Relaxed structures: PdSe2

In PdSe2, a fraction x of the Se atoms was replaced by S. Every composition used one cell of 12 atoms with 8 of these sites, and the atoms and the lattice relaxed.

Pd4Se7S (P3m1), relaxed in rVV10:
{"group": "P3m1", "cell": {"a": 7.617, "c": 4.943}, "sites": [["Pd", "1c", "2/3", "1/3", 0.0008], ["Pd", "3d", 0.164, 0.328, 0.9966], ["S", "1a", 0, 0, 0.7587], ["Se", "1b", "1/3", "2/3", 0.2498], ["Se", "3d", 0.3354, 0.1677, 0.2731], ["Se", "3d", 0.5012, 0.0025, 0.7273]]}

PdSeS (P3m1), relaxed in r2SCAN+D3(BJ):
{"group": "P3m1", "cell": {"a": 3.654, "c": 4.772}, "sites": [["Pd", "1a", 0, 0, 0.0088], ["S", "1c", "2/3", "1/3", 0.2602], ["Se", "1b", "1/3", "2/3", 0.731]]}

PdSeS (P3m1), relaxed in rVV10:
{"group": "P3m1", "cell": {"a": 3.734, "c": 4.849}, "sites": [["Pd", "1a", 0, 0, 0.9909], ["S", "1c", "2/3", "1/3", 0.7386], ["Se", "1b", "1/3", "2/3", 0.2705]]}

Pd4SeS7 (P3m1), relaxed in rVV10:
{"group": "P3m1", "cell": {"a": 7.309, "c": 4.829}, "sites": [["Pd", "1a", 0, 0, 0.9998], ["Pd", "3d", 0.0043, 0.5022, 0.9971], ["S", "1b", "1/3", "2/3", 0.7238], ["S", "3d", 0.1679, 0.3358, 0.254], ["S", "3d", 0.3354, 0.1677, 0.7453], ["Se", "1c", "2/3", "1/3", 0.2869]]}

PdS2 (P-3m1), relaxed in r2SCAN+D3(BJ):
{"group": "P-3m1", "cell": {"a": 3.555, "c": 4.773}, "sites": [["Pd", "1a", 0, 0, 0], ["S", "2d", "1/3", "2/3", 0.7427]]}

PdS2 (P-3m1), relaxed in rVV10:
{"group": "P-3m1", "cell": {"a": 3.629, "c": 4.805}, "sites": [["Pd", "1a", 0, 0, 0], ["S", "2d", "1/3", "2/3", 0.7397]]}
